Hg2SiSe2S2 (P1)

Hg2SiSe2S2 was modelled from Hg2SiS4 (I-4) by replacing 50% of the S by Se in an ordered pattern.

Our DFT code relaxed the cell in r2SCAN, with our DFT code's soft PAW datasets, plane waves to 500 eV, Gaussian smearing of 0.02 eV. That geometry also served for the hybrid HSE06 (our DFT code). A copy was also relaxed with PBEsol (our DFT code) and the machine-learned potential MACE-MPA-0.

Computing times, on virtual CPUs of a shared AMD EPYC server
Method | k-points | One run
r2SCAN (our DFT code) | 6×6×6 | 3.2 min on 1 CPU
PBEsol (our DFT code) | 6×6×6 | 2.1 min on 1 CPU
TASK (GPAW) | 6×6×6 | not given
LMBJ (VASP) | 6×6×6 | not given
HSE06 (our DFT code) | 4×4×4 | 80 s on 2 CPUs
r2SCANh (our DFT code) | 4×4×4 | 1.7 min on 2 CPUs
MACE-MPA-0 | n/a | under 1 s on 1 CPU
One run is the wall time to compute the 7-atom cell from scratch, at fixed geometry with those k-points, plus any analysis of its bands, orbitals and charges, which differs between methods.

Spin-orbit coupling is left out of the properties listed below, though the crystal holds Hg. The formation energy's elemental references include the S8 molecule.

Property | Method and value
Band gap (eV) | r2SCAN gives 1.33, HSE06 gives 1.88, PBEsol gives 0.98
Formation energy (eV/atom) | r2SCAN gives −0.422, PBEsol gives −0.362, MACE-MPA-0 gives −0.322
Volume per atom (Å³) | r2SCAN gives 24.99, PBEsol gives 24.02, MACE-MPA-0 gives 26.17
Mean static permittivity | r2SCAN gives 16.3
Bulk modulus (GPa) | PBEsol gives 36, MACE-MPA-0 gives 30
Harmonic-mean electron mass (m_e) | r2SCAN gives 0.191, PBEsol gives 0.145

In r2SCAN the valence edge is mainly Se p and S p.

At 0 K, r2SCAN finds no imaginary vibration at the zone centre.

Triclinic, P1 (No. 1), with a = 5.564 Å, b = 5.610 Å, c = 6.794 Å, α = 113.3°, β = 113.8°, γ = 90.1°
Si (0.499, 0.490, 0.001)
Se (0.188, 0.625, 0.742), (0.877, 0.813, 0.262)
S (0.372, 0.421, 0.234), (0.575, 0.148, 0.765)
Hg (0.996, 0.996, 0.997), (0.743, 0.257, 0.499)

Si has 2 S at 2.13 and 2 Se at 2.30 Å; Hg has 2 S at 2.58 to 2.62 and 2 Se at 2.67 Å.